BaAuCu2 (R-3m)

This crystal was built from BaNiCu2 (R-3m) by replacing Ni by Au.

How was it computed?
The geometry is from r2SCAN (our DFT code, 500 eV cutoff) under symmetry constraints. Values from the hybrid HSE06 (our DFT code) and PBEsol (our DFT code) follow a separate relaxation.

Computing times, on virtual CPUs of a shared AMD EPYC server
Method | k-points | One run
r2SCAN (our DFT code) | 12×12×12 | 1.7 min on 1 CPU
PBEsol (our DFT code) | 12×12×12 | 57 s on 1 CPU
v2-sregTM (VASP) | 12×12×12 | not given
r2SCAN+rVV10 (our DFT code) | 12×12×12 | 57 s on 1 CPU
HSE06 (our DFT code) | 10×10×10 | 57 s on 12 CPUs
HISS (our DFT code) | 10×10×10 | 74 s on 12 CPUs
One run is the wall time to compute the 4-atom cell from scratch, at fixed geometry with those k-points, plus any analysis of its bands, orbitals and charges, which differs between methods.

HSE06 tends to make a metal's bands too wide and its moments too large, so a GGA is often nearer to measurement. The density of states is a broadened average over interpolated bands, and can be 20% or more from the value at the Fermi level itself.

Where are the atoms?
data_BaAuCu2
_symmetry_space_group_name_H-M 'R-3m'
_symmetry_Int_Tables_number 166
_cell_length_a 4.437
_cell_length_b 4.437
_cell_length_c 16.262
_cell_angle_alpha 90
_cell_angle_beta 90
_cell_angle_gamma 120
loop_
_atom_site_label
_atom_site_fract_x
_atom_site_fract_y
_atom_site_fract_z
Au1 0 0 0.5
Cu1 0 0 0.1884
Ba1 0 0 0

What does the calculation predict?
Property | Method and value
Formation energy (eV/atom) | r2SCAN gives −0.258, HSE06 gives −0.254, PBEsol gives −0.212
Volume per atom (Å³) | r2SCAN gives 23.10, HSE06 gives 23.81, PBEsol gives 22.33
Bulk modulus (GPa) | r2SCAN gives 60, HSE06 gives 50, PBEsol gives 61
Density of states at E_F (states/eV per atom) | r2SCAN gives 0.49, HSE06 gives 0.38, PBEsol gives 0.53
Shear modulus (GPa) | r2SCAN gives 16, HSE06 gives 15, PBEsol gives 17
Debye temperature from elasticity (K) | r2SCAN gives 166, HSE06 gives 158, PBEsol gives 169

It has no band gap in r2SCAN. It has none in HSE06 or HISS either.

What is known of its stability?
At 0 K, PBEsol finds no imaginary vibration at the zone centre.